Computed properties of Sc2GaAlS5O (Cm)

This crystal was derived from In2GaAlO6 (Cm; itself made from Ga2O3 by substitution) by replacing 83.3% of the O by S in an ordered pattern, then replacing In by Sc.

How was it computed?
Structure relaxed by PBEsol in the program VASP. Relaxed separately: the machine-learned potential MACE-MPA-0.

Computing times, on virtual CPUs of a shared Intel Xeon server
Method | k-points | One run
PBEsol (VASP) | 7×4×7 | 2.7 min on 2 CPUs
MACE-MPA-0 | n/a | under 1 s on 1 CPU
One run is the wall time to compute the 10-atom cell from scratch, at fixed geometry with those k-points, plus any analysis of its bands, orbitals and charges, which differs between methods.

A machine-learned potential finds that this structure, once disturbed, distorts and gains at least 30 meV per atom. The formation energy's elemental references include the S8 molecule.

Where are the atoms?
The crystal is monoclinic (Cm). Its primitive cell in POSCAR format:
Sc2GaAlS5O
1.0
3.5025 0 0
0 -7.3061 0.0148
-1.7512 1.9973 -7.1089
S O Al Ga Sc
5 1 1 1 2
Direct
0.4862 0.2169 0.9725
0.5 0.7394 0.0001
0.173 0.5939 0.3461
0.8364 0.4704 0.6727
0.208 0.1063 0.4161
0.8388 0.8567 0.6775
0.3372 0.7176 0.6743
0.093 0.8242 0.186
0.6618 0.3366 0.3235
0.8655 0.1379 0.7311

What does the calculation predict?
Band gap (eV): PBEsol gives 0.63
Formation energy (eV/atom): PBEsol gives −1.571, MACE-MPA-0 gives −1.552
Volume per atom (Å³): PBEsol gives 18.18, MACE-MPA-0 gives 18.75
Harmonic-mean electron mass (m_e): PBEsol gives 0.457

In PBEsol the gap is direct; the valence edge is mainly S p; the conduction edge is mainly Sc d.

What is known of its stability?
At 0 K, local-orbital PBEsol in the program CP2K finds no imaginary vibration at the zone centre, though MACE-MPA-0 finds it unstable, with imaginary vibration at the zone centre (down to 136i cm⁻¹).